Monoclinic In2BaCl2Br2 from first principles

This crystal was built from In2PbCl2Br2 (C2/m) by replacing Pb by Ba.

Our DFT code relaxed the cell in rVV10, with our DFT code's soft PAW datasets, plane waves to 420 eV, Gaussian smearing of 0.02 eV. That geometry also served for the hybrid HSE06 (our DFT code). A copy was also relaxed with r2SCAN+rVV10 (our DFT code).

Computing times, on virtual CPUs of a shared AMD EPYC server
Method | k-points | One run
rVV10 (our DFT code) | 6×4×6 | 56 s on 1 CPU
r2SCAN+rVV10 (our DFT code) | 6×4×6 | 43 s on 1 CPU
SCAN+rVV10 (VASP) | 6×4×6 | not given
M08-HX (VASP) | 4×2×4 | not given
HSE06 (our DFT code) | 4×2×4 | 63 s on 1 CPU
One run is the wall time to compute the 7-atom cell from scratch, at fixed geometry with those k-points, plus any analysis of its bands, orbitals and charges, which differs between methods.

The formation energy's elemental references include the Br2 molecule. The geometry comes from the rVV10 functional, which tends to make lattice constants too large, by up to about 3%.

The crystal is monoclinic (C2/m). Its primitive cell in extended XYZ format, in Å:
7
Lattice="0 4.5047 0 -3.0788 0 7.3271 7.6376 -2.2524 0.1647" pbc="T T T"
Cl 6.642 0 1.971
Cl -2.083 2.252 5.521
Br 2.569 0 1.939
Br 1.99 2.252 5.553
In 0.251 0 4.246
In 4.308 2.252 3.246
Ba 0 0 0

Ba has 2 Br at 3.22 and 4 Cl at 3.05 Å.

Property | rVV10 | HSE06 | r2SCAN+rVV10
Band gap (eV) | 2.23 | 3.11 | 2.44
Formation energy (eV/atom) | −1.629 | n/a | −1.673
Volume per atom (Å³) | 36.34 | n/a | 35.95
Bulk modulus (GPa) | 16 | n/a | 15
Harmonic-mean electron mass (m_e) | 0.508 | n/a | 0.522
Harmonic-mean hole mass (m_e) | 1.16 | n/a | 1.09

In rVV10 the gap is indirect; the valence edge is mainly Br p and In s; the conduction edge is mainly In p. M08-HX typically makes a semiconductor's gap 2.1 eV too wide. The hybrid M08-HX in the program VASP disagrees on the band gap, giving 4.60 eV. Local-orbital LDA in the program SIESTA has no result, as its relaxation didn't settle in 14 steps.

At 0 K, rVV10 finds no imaginary vibration at the zone centre.